Relaxed structures: MnAl5

One point defect at a time was put into MnAl5: Al vacancy (site 4 of 4); Al interstitial. The perfect cell has 36 atoms. Its lattice was held, and the atoms relaxed.

MnAl5 (P21/m), relaxed in r2SCAN:
{"group": "P2_1/m", "cell": {"a": 3.137, "b": 8.333, "c": 6.953, "beta": 90.0}, "sites": [["Al", "2a", 0, 0, 0], ["Al", "2e", 0.0002, 0.25, 0.4524], ["Al", "2e", 0.4999, 0.75, 0.8967], ["Al", "4f", 0.5, 0.0471, 0.6838], ["Mn", "2e", 0, 0.25, 0.8166]]}

MnAl5 (P21/m), relaxed in PBEsol:
{"group": "P2_1/m", "cell": {"a": 3.171, "b": 8.319, "c": 6.925, "beta": 90.0}, "sites": [["Al", "2a", 0, 0, 0], ["Al", "2e", 0.0002, 0.25, 0.4512], ["Al", "2e", 0.4999, 0.75, 0.8979], ["Al", "4f", 0.5, 0.5477, 0.3159], ["Mn", "2e", 0.0001, 0.25, 0.816]]}

MnAl5 (P21/m), relaxed in r2SCAN+rVV10:
{"group": "P2_1/m", "cell": {"a": 3.128, "b": 8.324, "c": 6.949, "beta": 90.0}, "sites": [["Al", "2a", 0, 0, 0], ["Al", "2e", 0.0003, 0.75, 0.5477], ["Al", "2e", 0.4999, 0.25, 0.1036], ["Al", "4f", 0.5, 0.5469, 0.3163], ["Mn", "2e", 0, 0.75, 0.1833]]}

A neutral Al vacancy (site 4 of 4) in MnAl5 (P21/m), 36-atom cell, spin-polarized, relaxed in r2SCAN:
35
Lattice="0 -3.1373 -6.953 -8.3329 0 0 0 6.2747 -6.953" pbc="T T T"
Mn -6.226 3.022 -12.618
Al -8.085 1.637 -11.554
Al -4.391 1.635 -11.528
Al -2.131 3.255 -10.672
Al -6.24 0.086 -10.075
Al -6.353 3.188 -10.078
Al -0.245 4.826 -9.31
Al -3.91 4.804 -9.171
Al -3.635 1.564 -9
Al -0.509 1.576 -9.025
Mn -2.082 -0.374 -8.245
Mn -2.058 3.487 -8.173
Al -6.252 -1.696 -7.898
Al -6.251 4.76 -7.824
Al -6.237 1.589 -7.612
Al -4.192 -0.14 -6.998
Al -0.004 -0.111 -6.996
Al -4.142 -3.112 -6.934
Al -8.325 -3.019 -6.853
Al -4.133 3.246 -6.891
Al -8.327 3.263 -6.93
Al -2.084 1.535 -6.33
Al -2.067 -1.588 -6.004
Al -2.058 4.824 -6.01
Mn -6.306 -0.393 -5.739
Mn -6.232 3.446 -5.658
Al -7.845 1.547 -4.907
Al -4.683 1.518 -4.89
Al -4.479 -1.679 -4.687
Al -2.152 0.067 -3.869
Al -2.057 3.042 -3.837
Al -6.305 -0.119 -3.246
Al -3.943 1.471 -2.353
Al -0.228 1.453 -2.369
Mn -2.056 0.018 -1.269

A neutral Al vacancy (site 4 of 4) in MnAl5 (P21/m), 36-atom cell, spin-polarized, relaxed in PBEsol:
35
Lattice="0 -3.1707 -6.9253 -8.3194 0 0 0 6.3414 -6.9253" pbc="T T T"
Mn -6.22 3.208 -12.592
Al -7.915 1.598 -11.66
Al -4.561 1.61 -11.65
Al -2.088 3.198 -10.73
Al -6.231 0.003 -10.066
Al -6.336 3.268 -10.086
Al -3.742 1.589 -9.115
Al -0.381 1.567 -9.107
Al -3.769 4.761 -9.082
Al -0.389 4.795 -9.088
Mn -2.065 -0.016 -8.195
Mn -2.046 3.183 -8.207
Al -6.242 -1.609 -7.735
Al -6.235 1.578 -7.661
Al -6.223 4.78 -7.622
Al -4.166 -0.011 -6.959
Al -4.14 -3.147 -6.926
Al -0.003 -0.065 -6.886
Al -8.31 3.149 -6.913
Al -4.143 3.157 -6.914
Al -0.017 -3.057 -6.811
Al -2.129 -1.556 -6.161
Al -2.071 1.566 -6.221
Al -2.062 4.761 -6.22
Mn -6.237 -0.058 -5.682
Mn -6.233 3.169 -5.653
Al -4.528 -1.583 -4.692
Al -4.569 1.543 -4.729
Al -7.921 1.556 -4.75
Al -2.122 -0.016 -3.8
Al -2.052 3.171 -3.812
Al -6.343 -0.121 -3.175
Al -3.745 1.583 -2.205
Al -0.385 1.574 -2.215
Mn -2.05 0.017 -1.254

A neutral Al vacancy (site 4 of 4) in MnAl5 (P21/m), 36-atom cell, spin-polarized, relaxed in r2SCAN+rVV10:
35
Lattice="0 -3.1282 -6.9485 -8.3241 0 0 0 6.2563 -6.9485" pbc="T T T"
Mn -6.219 3.011 -12.611
Al -8.078 1.633 -11.547
Al -4.385 1.628 -11.523
Al -2.126 3.239 -10.666
Al -6.236 0.087 -10.069
Al -6.342 3.178 -10.073
Al -0.245 4.808 -9.309
Al -3.904 4.787 -9.165
Al -3.638 1.559 -8.995
Al -0.503 1.569 -9.019
Mn -2.081 -0.372 -8.237
Mn -2.056 3.472 -8.168
Al -6.245 -1.688 -7.894
Al -6.245 4.746 -7.821
Al -6.232 1.582 -7.605
Al -4.188 -0.139 -6.99
Al -0.006 -0.111 -6.985
Al -4.138 -3.101 -6.931
Al -4.131 3.237 -6.888
Al -8.318 3.255 -6.927
Al -8.315 -3.005 -6.848
Al -2.083 1.532 -6.326
Al -2.065 -1.583 -5.998
Al -2.056 4.81 -6.011
Mn -6.303 -0.398 -5.732
Mn -6.226 3.436 -5.656
Al -7.838 1.543 -4.901
Al -4.679 1.514 -4.886
Al -4.471 -1.674 -4.684
Al -2.145 0.069 -3.867
Al -2.058 3.038 -3.834
Al -6.296 -0.117 -3.243
Al -3.939 1.47 -2.351
Al -0.228 1.455 -2.367
Mn -2.052 0.018 -1.268

A neutral Al interstitial in MnAl5 (P21/m), 36-atom cell, relaxed in r2SCAN:
37
Lattice="0 -3.1373 -6.953 -8.3329 0 0 0 6.2747 -6.953" pbc="T T T"
Al -4.144 3.21 -13.669
Al -0.101 3.21 -13.669
Mn -6.289 3.144 -12.329
Al -8.082 1.327 -11.825
Al -4.496 1.327 -11.825
Al -2.123 3.152 -10.869
Al -6.289 0.008 -10.184
Al -7.511 3.106 -10.022
Al -5.067 3.106 -10.022
Al -3.639 1.257 -9.247
Al -0.607 1.257 -9.247
Al -3.743 5.013 -9.067
Al -0.502 5.013 -9.067
Mn -2.123 3.135 -8.411
Mn -2.123 -0.107 -8.18
Al -6.289 1.518 -7.833
Al -6.289 4.853 -7.601
Al -6.289 -1.641 -7.519
Al -8.315 3.098 -7.194
Al -4.264 3.098 -7.194
Al -4.222 0.005 -6.967
Al -0.023 0.005 -6.967
Al -2.123 1.621 -6.375
Al -2.123 4.608 -6.337
Al -2.123 -1.462 -6.11
Mn -6.289 3.11 -5.794
Mn -6.289 0.063 -5.692
Al -8.009 1.619 -4.803
Al -4.569 1.619 -4.803
Al -8.024 -1.297 -4.709
Al -4.554 -1.297 -4.709
Al -2.123 2.886 -3.931
Al -2.123 0.121 -3.785
Al -6.289 0.157 -3.092
Al -3.906 1.544 -2.164
Al -0.339 1.544 -2.164
Mn -2.123 0.119 -1.181

A neutral Al interstitial in MnAl5 (P21/m), 36-atom cell, relaxed in PBEsol:
37
Lattice="0 -3.1707 -6.9253 -8.3194 0 0 0 6.3414 -6.9253" pbc="T T T"
Al -4.133 3.242 -13.612
Al -0.105 3.242 -13.612
Mn -6.279 3.178 -12.29
Al -8.059 1.345 -11.778
Al -4.499 1.345 -11.778
Al -2.119 3.193 -10.826
Al -6.279 0.004 -10.127
Al -7.5 3.143 -9.991
Al -5.058 3.143 -9.991
Al -3.626 1.287 -9.209
Al -0.612 1.287 -9.209
Al -3.725 5.055 -9.029
Al -0.513 5.055 -9.029
Mn -2.119 3.169 -8.368
Mn -2.119 -0.118 -8.158
Al -6.279 1.536 -7.787
Al -6.279 4.903 -7.566
Al -6.279 -1.658 -7.482
Al -8.3 3.131 -7.164
Al -4.257 3.131 -7.164
Al -4.217 0.008 -6.944
Al -0.022 0.008 -6.944
Al -2.119 1.631 -6.357
Al -2.119 4.658 -6.31
Al -2.119 -1.474 -6.096
Mn -6.279 3.14 -5.765
Mn -6.279 0.068 -5.664
Al -7.988 1.635 -4.784
Al -4.57 1.635 -4.784
Al -8.007 -1.316 -4.697
Al -4.551 -1.316 -4.697
Al -2.119 2.92 -3.914
Al -2.119 0.128 -3.778
Al -6.279 0.134 -3.074
Al -3.901 1.559 -2.153
Al -0.337 1.559 -2.153
Mn -2.119 0.131 -1.18

A neutral Al interstitial in MnAl5 (P21/m), 36-atom cell, relaxed in r2SCAN+rVV10:
37
Lattice="0 -3.1282 -6.9485 -8.3241 0 0 0 6.2563 -6.9485" pbc="T T T"
Al -4.142 3.2 -13.663
Al -0.099 3.2 -13.663
Mn -6.282 3.134 -12.32
Al -8.075 1.324 -11.817
Al -4.49 1.324 -11.817
Al -2.12 3.14 -10.861
Al -6.282 0.011 -10.177
Al -7.501 3.098 -10.013
Al -5.064 3.098 -10.013
Al -3.636 1.252 -9.24
Al -0.605 1.252 -9.24
Al -3.737 4.999 -9.062
Al -0.504 4.999 -9.062
Mn -2.12 3.126 -8.405
Mn -2.12 -0.108 -8.173
Al -6.282 1.513 -7.829
Al -6.282 4.836 -7.602
Al -6.282 -1.636 -7.519
Al -8.307 3.089 -7.188
Al -4.258 3.089 -7.188
Al -4.217 0.005 -6.961
Al -0.023 0.005 -6.961
Al -2.12 1.615 -6.368
Al -2.12 4.596 -6.331
Al -2.12 -1.459 -6.103
Mn -6.282 3.101 -5.791
Mn -6.282 0.062 -5.689
Al -8.002 1.615 -4.799
Al -4.563 1.615 -4.799
Al -8.018 -1.294 -4.706
Al -4.547 -1.294 -4.706
Al -2.12 2.883 -3.93
Al -2.12 0.123 -3.785
Al -6.282 0.151 -3.091
Al -3.904 1.54 -2.164
Al -0.337 1.54 -2.164
Mn -2.12 0.121 -1.179
